Al3B5N8 (Imm2)

The starting structure is that of BN (P-6m2), with 3/8 of the B replaced by Al in one ordered arrangement.

How was it computed?
rev-vdW-DF2: plane-wave DFT (VASP), gave the structure

Computing times, on virtual CPUs of a shared server
Method | k-points | One run
rev-vdW-DF2 (VASP) | 10×10×10 | 3.8 min on 12 CPUs
One run is the wall time to compute the 16-atom cell from scratch, at fixed geometry with those k-points, plus any analysis of its bands, orbitals and charges, which differs between methods.

A machine-learned potential finds that this structure, once disturbed, distorts and gains at least 245 meV per atom.

Where are the atoms?
The crystal is orthorhombic (Imm2). Its primitive cell in POSCAR format:
Al3B5N8
1.0
-2.7032 0 0
0 0 -4.848
1.3516 -12.4109 -2.424
B N Al
5 8 3
Direct
0.5 0.7783 0
0.8763 0.1472 0.7525
0.1237 0.8998 0.2475
0.2511 0.1052 0.5023
0.7489 0.6075 0.4977
0.3703 0.0155 0.7406
0 0.6366 0
0.8886 0.4198 0.7772
0.5 0.062 0
0.1114 0.1971 0.2228
0.7502 0.9419 0.5004
0.6297 0.756 0.2594
0.2498 0.4423 0.4996
0.381 0.6444 0.762
0 0.2734 0
0.619 0.4064 0.238

Al has 3 N at 1.70 to 1.77 Å; B has 3 N at 1.38 to 1.63 Å.

What does the calculation predict?
Band gap (eV): rev-vdW-DF2 gives 2.33
Formation energy (eV/atom): rev-vdW-DF2 gives −0.909
Volume per atom (Å³): rev-vdW-DF2 gives 10.17
Harmonic-mean electron mass (m_e): rev-vdW-DF2 gives 0.807

In rev-vdW-DF2 the gap is direct; the valence edge is mainly N p. Local-orbital LDA in the program SIESTA disagrees on the formation energy, giving −1.244 eV/atom.